Relaxed structures: KN3

In KN3, every N atom was replaced by P or As. Each began in the structure of KN3, and the atoms and the lattice relaxed within its symmetry.

KN3 (I4/mcm), relaxed in PBEsol (our DFT code):
{"group": "I4/mcm", "cell": {"a": 6.064, "c": 7.045}, "sites": [["K", "4a", 0, 0, 0.25], ["N", "4d", 0, 0.5, 0], ["N", "8h", 0.1377, 0.3623, 0]]}

KN3 (I4/mcm), relaxed in SG4 (VASP):
{"group": "I4/mcm", "cell": {"a": 6.12, "c": 7.15}, "sites": [["K", "4a", 0, 0, 0.25], ["N", "4d", 0, 0.5, 0], ["N", "8h", 0.1366, 0.3634, 0]]}

KN3 (I4/mcm), relaxed in LDA (CP2K):
{"group": "I4/mcm", "cell": {"a": 5.906, "c": 6.733}, "sites": [["K", "4a", 0, 0, 0.25], ["N", "4d", 0, 0.5, 0], ["N", "8h", 0.1422, 0.3578, 0]]}

KP3 (I4/mcm), relaxed in PBEsol (our DFT code):
{"group": "I4/mcm", "cell": {"a": 7.476, "c": 8.302}, "sites": [["K", "4a", 0, 0, 0.25], ["P", "4d", 0, 0.5, 0], ["P", "8h", 0.186, 0.314, 0]]}

KP3 (I4/mcm), relaxed in LDA (CP2K):
{"group": "I4/mcm", "cell": {"a": 7.402, "c": 7.842}, "sites": [["K", "4a", 0, 0, 0.25], ["P", "4d", 0, 0.5, 0], ["P", "8h", 0.1871, 0.3129, 0]]}

KAs3 (I4/mcm), unstable to distortion according to a learned potential, relaxed in PBEsol (our DFT code) (doubtful):
{"group": "I4/mcm", "cell": {"a": 7.446, "c": 8.988}, "sites": [["As", "4d", 0, 0.5, 0], ["As", "8h", 0.2135, 0.2865, 0], ["K", "4a", 0, 0, 0.25]]}

KAs3 (I4/mcm), unstable to distortion according to a learned potential, relaxed in r2SCAN (our DFT code) (doubtful: it relaxed to a cell whose proportions differ from the given one's by over 8%):
{"group": "I4/mcm", "cell": {"a": 7.985, "c": 8.583}, "sites": [["As", "4d", 0, 0.5, 0], ["As", "8h", 0.1926, 0.3074, 0], ["K", "4a", 0, 0, 0.25]]}

KAs3 (I4/mcm), unstable to distortion according to a learned potential, relaxed in LDA (CP2K):
{"group": "I4/mcm", "cell": {"a": 7.051, "c": 9.164}, "sites": [["As", "4d", 0, 0.5, 0], ["As", "8h", 0.2393, 0.2607, 0], ["K", "4a", 0, 0, 0.25]]}
